Tetragonal In2B3N5 from first principles

In2B3N5 was modelled from Al2B3N5 (I-4m2; itself made from BN by substitution) by replacing Al by In.

How was it computed?
VASP relaxed the cell in r2SCAN, with PBE PAW potentials (B, N, In_d), a 520 eV cutoff, Gaussian smearing of 0.1 eV. That geometry also served for the hybrid HSE06 (VASP). A copy was also relaxed with PBEsol (VASP).

Computing times, on virtual CPUs of a shared Intel Xeon server
Method | k-points | One run
r2SCAN (VASP) | 10×10×10 | 3 min on 2 CPUs
PBEsol (VASP) | 10×10×10 | 2.5 min on 1 CPU
SCAN+rVV10 (VASP) | 10×10×10 | 4.9 min on 2 CPUs
B3LYP (VASP) | 6×6×6 | 11 min on 16 CPUs
HSE06 (VASP) | 6×6×6 | 21 min on 16 CPUs
RPA@r2SCAN (VASP) | n/a | 2.4 h on 16 CPUs
One run is the wall time to compute the 10-atom cell from scratch, at fixed geometry with those k-points, plus any analysis of its bands, orbitals and charges, which differs between methods. The RPA's time for a cell covers about twenty starts of its program, on the primitive cell and several k-meshes, which count as one run.

A machine-learned potential finds that this structure, once disturbed, distorts and gains at least 20 meV per atom.

What does the calculation predict?
Band gap (eV): r2SCAN gives 0.91, HSE06 gives 1.70, PBEsol gives 0.56
Formation energy (eV/atom): r2SCAN gives −0.273, PBEsol gives −0.291
Volume per atom (Å³): r2SCAN gives 9.09, PBEsol gives 9.00
Harmonic-mean electron mass (m_e): r2SCAN gives 0.229
Highest TO phonon at Γ (cm⁻¹): PBEsol gives 1021

In r2SCAN the gap is direct; the valence edge is mainly N p; the conduction edge is mainly N p, N s and In s.

What is known of its stability?
At 0 K, PBEsol finds it unstable against strain. The RPA's numerical error is about 5 meV per atom in a crystal with a clear gap and 15 in one without, or at times three times that, so it doesn't resolve smaller differences. In RPA@r2SCAN (VASP), at the r2SCAN geometry, this crystal's formation energy from the elements is −0.205 eV/atom.

Where are the atoms?
data_In2B3N5
_symmetry_space_group_name_H-M 'I-4m2'
_symmetry_Int_Tables_number 119
_cell_length_a 2.853
_cell_length_b 2.853
_cell_length_c 22.343
_cell_angle_alpha 90
_cell_angle_beta 90
_cell_angle_gamma 90
loop_
_atom_site_label
_atom_site_fract_x
_atom_site_fract_y
_atom_site_fract_z
B1 0 0 0
B2 0 0 0.4228
N1 0 0.5 0.0382
N2 0.5 0 0.1133
N3 0 0.5 0.25
In1 0 0 0.1827

In has 4 N at 2.07 to 2.11 Å; B has 4 N at 1.64 to 1.67 Å.